Relaxed structures: Hg6S5Te

In Hg6S5Te, one S atom in 15 (site 3 of 3) was replaced by Cl or As. All runs used one cell of 36 atoms, in which the atoms and the lattice relaxed.

Hg6S5Te (C2), relaxed in r2SCAN+D3(BJ) (VASP) (doubtful: two programs disagree under rev-vdW-DF2):
{"group": "C2", "cell": {"a": 7.486, "b": 4.245, "c": 19.3, "beta": 90.77}, "sites": [["Hg", "4c", 0.0043, 0.2757, 0.744], ["Hg", "4c", 0.1322, 0.8768, 0.4188], ["Hg", "4c", 0.155, 0.8449, 0.9068], ["S", "2b", 0, 0.5278, 0.5], ["S", "4c", 0.2369, 0.2542, 0.3375], ["S", "4c", 0.2449, 0.2525, 0.8257], ["Te", "2a", 0, 0.4639, 0]]}

Hg6S5Te (C2), relaxed in rev-vdW-DF2 (VASP) (doubtful: two programs disagree under rev-vdW-DF2):
{"group": "C2", "cell": {"a": 7.507, "b": 4.234, "c": 19.31, "beta": 90.95}, "sites": [["Hg", "4c", 0.0043, 0.2883, 0.7437], ["Hg", "4c", 0.1385, 0.8711, 0.419], ["Hg", "4c", 0.1604, 0.8365, 0.9065], ["S", "2b", 0, 0.5175, 0.5], ["S", "4c", 0.2419, 0.2612, 0.3378], ["S", "4c", 0.2495, 0.2593, 0.8256], ["Te", "2a", 0, 0.4497, 0]]}

Cl substituting for S (site 3 of 3) in Hg6S5Te (C2), 1 in 15, relaxed in r2SCAN+D3(BJ) (VASP) (doubtful: two programs disagree under rev-vdW-DF2):
36
Lattice="3.7052 -6.2689 -0.0507 -3.7052 -6.2689 0.0507 0.2553 0 -19.4731" pbc="T T T"
Hg -0.877 -8.911 -17.701
Hg 2.829 -6.821 -17.723
Hg -0.881 -4.726 -17.68
S -1.579 -7.241 -16.025
S 2.151 -5.189 -15.992
S -1.582 -3.086 -15.961
Hg 0.332 -2.981 -14.554
Hg 0.359 -11.337 -14.519
Hg 0.269 -7.177 -14.521
S -1.655 -9.218 -12.844
S 1.972 -7.29 -12.804
S -1.67 -5.182 -12.751
Hg 1.614 -4.991 -11.65
Hg 1.283 -9.044 -11.276
Hg -2.556 -6.916 -11.325
S 0.128 -10.499 -9.737
Cl 0.128 -6.055 -9.737
S 0.128 -2.092 -9.737
Hg -1.028 -9.044 -8.197
Hg 2.811 -6.916 -8.148
Hg -1.359 -4.991 -7.823
S -1.717 -7.29 -6.669
S 1.925 -5.182 -6.722
S 1.91 -9.218 -6.629
Hg -0.104 -11.337 -4.954
Hg -0.014 -7.177 -4.952
Hg -0.076 -2.981 -4.919
S -1.896 -5.189 -3.482
S 1.837 -3.086 -3.512
S 1.834 -7.241 -3.448
Hg 1.133 -8.911 -1.772
Hg -2.574 -6.821 -1.75
Hg 1.136 -4.726 -1.793
Te 0 -10.64 0
Te 0 -6.44 0
Te 0 -2.27 0

Cl substituting for S (site 3 of 3) in Hg6S5Te (C2), 1 in 15, relaxed in rev-vdW-DF2 (VASP) (doubtful: two programs disagree under rev-vdW-DF2):
36
Lattice="3.7237 -6.26 -0.0542 -3.7237 -6.26 0.0542 0.2748 0 -19.492" pbc="T T T"
Hg -0.91 -8.98 -17.697
Hg 2.82 -6.884 -17.735
Hg -0.907 -4.794 -17.69
S 2.105 -9.312 -16.058
S -1.625 -7.201 -16.067
S 2.13 -5.146 -16.038
Hg 0.318 -2.938 -14.579
Hg 0.339 -11.265 -14.538
Hg 0.248 -7.115 -14.542
S -1.626 -9.168 -12.888
S 2.017 -7.247 -12.85
S -1.651 -5.138 -12.783
Hg 1.649 -4.947 -11.626
Hg 1.327 -9.016 -11.299
Hg -2.544 -6.9 -11.348
S 0.137 -10.482 -9.746
Cl 0.137 -6.076 -9.746
S 0.137 -2.101 -9.746
Hg -1.052 -9.016 -8.193
Hg 2.819 -6.9 -8.144
Hg -1.375 -4.947 -7.866
S 1.926 -5.138 -6.709
S 1.9 -9.168 -6.604
S -1.742 -7.247 -6.642
Hg -0.064 -11.265 -4.954
Hg 0.027 -7.115 -4.95
Hg -0.043 -2.938 -4.914
S -1.855 -5.146 -3.454
S -1.83 -9.312 -3.434
S 1.899 -7.201 -3.425
Hg 1.185 -8.98 -1.795
Hg -2.545 -6.884 -1.757
Hg 1.182 -4.794 -1.802
Te 0 -10.724 0
Te 0 -6.538 0
Te 0 -2.375 0

As substituting for S (site 3 of 3) in Hg6S5Te (C2), 1 in 15, relaxed in r2SCAN+D3(BJ) (VASP) (doubtful: two programs disagree under rev-vdW-DF2):
36
Lattice="3.6944 -6.3811 -0.0273 -3.6944 -6.3811 0.0273 0.1365 0 -19.3401" pbc="T T T"
Hg -0.982 -9.174 -17.489
Hg 2.71 -7.05 -17.507
Hg -0.98 -4.924 -17.485
S -1.668 -7.401 -15.972
S 2.012 -5.29 -15.98
S -1.671 -3.163 -15.965
Hg 0.094 -7.339 -14.36
Hg 0.06 -11.579 -14.322
Hg 0.082 -3.035 -14.344
S 1.93 -7.488 -12.853
S -1.775 -9.498 -12.809
S -1.788 -5.288 -12.798
Hg 1.132 -9.083 -11.253
Hg 1.139 -4.758 -11.219
Hg -2.387 -6.925 -11.117
S 0.068 -10.54 -9.67
As 0.068 -6.398 -9.67
S 0.068 -1.984 -9.67
Hg 2.523 -6.925 -8.223
Hg -0.995 -9.083 -8.087
Hg -1.002 -4.758 -8.121
S 1.911 -9.498 -6.531
S -1.794 -7.488 -6.487
S 1.924 -5.288 -6.542
Hg 0.076 -11.579 -5.018
Hg 0.043 -7.339 -4.98
Hg 0.054 -3.035 -4.996
S 1.805 -7.401 -3.369
S -1.875 -5.29 -3.36
S 1.808 -3.163 -3.376
Hg 1.119 -9.174 -1.851
Hg 1.116 -4.924 -1.855
Hg -2.573 -7.05 -1.833
Te 0 -10.781 0
Te 0 -6.523 0
Te 0 -2.264 0

As substituting for S (site 3 of 3) in Hg6S5Te (C2), 1 in 15, relaxed in rev-vdW-DF2 (VASP) (doubtful: two programs disagree under rev-vdW-DF2):
36
Lattice="3.7098 -6.356 -0.0331 -3.7098 -6.356 0.0331 0.1675 0 -19.379" pbc="T T T"
Hg -1.009 -9.173 -17.516
Hg 2.698 -7.055 -17.546
Hg -1.008 -4.939 -17.519
S 2.015 -9.478 -16.029
S -1.691 -7.343 -15.997
S 2.001 -5.239 -16.019
Hg 0.079 -11.472 -14.359
Hg 0.111 -7.256 -14.385
Hg 0.098 -2.97 -14.375
S 1.987 -7.426 -12.879
S -1.735 -9.431 -12.837
S -1.754 -5.234 -12.82
Hg 1.194 -9.07 -11.274
Hg -2.369 -6.936 -11.159
Hg 1.189 -4.76 -11.246
S 0.084 -10.543 -9.69
As 0.084 -6.424 -9.69
S 0.084 -2.032 -9.69
Hg 2.536 -6.936 -8.22
Hg -1.026 -9.07 -8.105
Hg -1.021 -4.76 -8.133
S 1.921 -5.234 -6.559
S 1.902 -9.431 -6.542
S -1.819 -7.426 -6.5
Hg 0.089 -11.472 -5.02
Hg 0.056 -7.256 -4.994
Hg 0.069 -2.97 -5.004
S 1.859 -7.343 -3.382
S -1.834 -5.239 -3.36
S -1.848 -9.478 -3.35
Hg 1.176 -9.173 -1.863
Hg 1.175 -4.939 -1.86
Hg -2.53 -7.055 -1.833
Te 0 -10.797 0
Te 0 -6.56 0
Te 0 -2.317 0
